Relaxed structures: Ni2P

A uniaxial stress strained Ni2P along [0001]. Positive strain is tensile. The atoms and the rest of the lattice relaxed, so that the only stress is the imposed one.

Ni2P (P-62m), relaxed in PBE (VASP):
{"group": "P-62m", "cell": {"a": 5.881, "c": 3.364}, "sites": [["Ni", "3f", 0, 0.6014, 0], ["Ni", "3g", 0, 0.26, 0.5], ["P", "1a", 0, 0, 0], ["P", "2d", "1/3", "2/3", 0.5]]}

Ni2P (P-62m), -1.2% uniaxial strain along [0001], relaxed in PBE (VASP):
{"group": "P-62m", "cell": {"a": 5.908, "c": 3.323}, "sites": [["Ni", "3f", 0, 0.6026, 0], ["Ni", "3g", 0, 0.2612, 0.5], ["P", "1a", 0, 0, 0], ["P", "2d", "1/3", "2/3", 0.5]]}

Ni2P (P-62m), -1.2% uniaxial strain along [0001], relaxed in r2SCAN (VASP):
{"group": "P-62m", "cell": {"a": 5.839, "c": 3.305}, "sites": [["Ni", "3f", 0, 0.2604, 0], ["Ni", "3g", 0, 0.6009, 0.5], ["P", "1b", 0, 0, 0.5], ["P", "2c", "1/3", "2/3", 0]]}

Ni2P (P-62m), -2.4% uniaxial strain along [0001], relaxed in PBE (VASP):
{"group": "P-62m", "cell": {"a": 5.933, "c": 3.283}, "sites": [["Ni", "3f", 0, 0.6034, 0], ["Ni", "3g", 0, 0.2623, 0.5], ["P", "1a", 0, 0, 0], ["P", "2d", "1/3", "2/3", 0.5]]}

Ni2P (P-62m), -2.4% uniaxial strain along [0001], relaxed in r2SCAN (VASP):
{"group": "P-62m", "cell": {"a": 5.864, "c": 3.265}, "sites": [["Ni", "3f", 0, 0.2615, 0], ["Ni", "3g", 0, 0.6018, 0.5], ["P", "1b", 0, 0, 0.5], ["P", "2c", "1/3", "2/3", 0]]}

Ni2P (P-62m), -3.6% uniaxial strain along [0001], relaxed in PBE (VASP):
{"group": "P-62m", "cell": {"a": 5.959, "c": 3.243}, "sites": [["Ni", "3f", 0, 0.6041, 0], ["Ni", "3g", 0, 0.2633, 0.5], ["P", "1a", 0, 0, 0], ["P", "2d", "1/3", "2/3", 0.5]]}

Ni2P (P-62m), -3.6% uniaxial strain along [0001], relaxed in r2SCAN (VASP):
{"group": "P-62m", "cell": {"a": 5.889, "c": 3.224}, "sites": [["Ni", "3f", 0, 0.2625, 0], ["Ni", "3g", 0, 0.6024, 0.5], ["P", "1b", 0, 0, 0.5], ["P", "2c", "1/3", "2/3", 0]]}

Ni2P (P-62m), -3.6% uniaxial strain along [0001], other dimensions held, relaxed in PBE (VASP):
{"group": "P-62m", "cell": {"a": 5.881, "c": 3.243}, "sites": [["Ni", "3f", 0, 0.602, 0], ["Ni", "3g", 0, 0.262, 0.5], ["P", "1a", 0, 0, 0], ["P", "2d", "1/3", "2/3", 0.5]]}

Ni2P (P-62m), -3.6% uniaxial strain along [0001], other dimensions held, relaxed in r2SCAN (VASP):
{"group": "P-62m", "cell": {"a": 5.814, "c": 3.224}, "sites": [["Ni", "3f", 0, 0.2611, 0], ["Ni", "3g", 0, 0.6004, 0.5], ["P", "1b", 0, 0, 0.5], ["P", "2c", "1/3", "2/3", 0]]}
